Crystal record: Cd2AlIn3S8 (R-3m)

This crystal was built from CdIn2O4 (Fd-3m) by replacing 25% of the In by Al in an ordered pattern, then replacing O by S.

How was it computed?
Structure relaxed by HSE06 in our DFT code. Relaxed separately: r2SCAN (our DFT code) and the machine-learned potential MACE-MPA-0+D3(BJ).

Computing times, on virtual CPUs of a shared AMD EPYC server
Method | k-points | One run
HSE06 (our DFT code) | 4×4×4 | 77 s on 4 CPUs
HSE06 (VASP) | 2×2×2 | not given
r2SCAN (our DFT code) | 4×4×4 | 56 s on 1 CPU
r2SCAN+rVV10 (our DFT code) | 4×4×4 | 36 s on 1 CPU
DD-RSH-CAM (our DFT code) | 2×2×2 | 70 s on 1 CPU
MACE-MPA-0+D3(BJ) | n/a | under 1 s on 1 CPU
One run is the wall time to compute the 14-atom cell from scratch, at fixed geometry with those k-points, plus any analysis of its bands, orbitals and charges, which differs between methods. One run of DD-RSH-CAM (our DFT code) leaves out the run for its permittivity. Semilocal runs correct the energies, forces and stresses of HSE06 (VASP) for a coarse k-mesh, and a single run's time leaves them out.

The formation energy's elemental references include the S8 molecule.

What does the calculation predict?
Property | HSE06 | r2SCAN | MACE-MPA-0+D3(BJ)
Band gap (eV) | 2.50 | 2.03 | n/a
Formation energy (eV/atom) | −0.821 | −0.904 | −0.798
Volume per atom (Å³) | 22.22 | 22.28 | 21.93
Bulk modulus (GPa) | n/a | n/a | 74

In HSE06 the gap is nearly direct; the conduction edge is mainly S s, In s and Cd s. Local-orbital LDA in the program CP2K disagrees on the band gap, giving 1.13 eV. PBEsol+D3(BJ) in the program VASP disagrees on the band gap, giving 1.36 eV.

What is known of its stability?
At 0 K, PBEsol in our DFT code finds no imaginary vibration at the zone centre.

Where are the atoms?
The crystal is trigonal (R-3m). Its primitive cell in extended XYZ format, in Å:
14
Lattice="-0.0291 5.3631 5.3631 5.3631 -0.0291 5.3631 5.3631 5.3631 -0.0291" pbc="T T T"
S 9.47 9.47 9.47
S 3.902 3.902 3.902
S 3.774 6.767 6.767
S 9.597 6.605 6.605
S 6.605 6.605 9.597
S 6.767 6.767 3.774
S 6.767 3.774 6.767
S 6.605 9.597 6.605
Cd 8.015 8.015 8.015
Cd 5.356 5.356 5.356
Al 1.337 1.337 1.337
In 1.323 4.019 4.019
In 4.019 4.019 1.323
In 4.019 1.323 4.019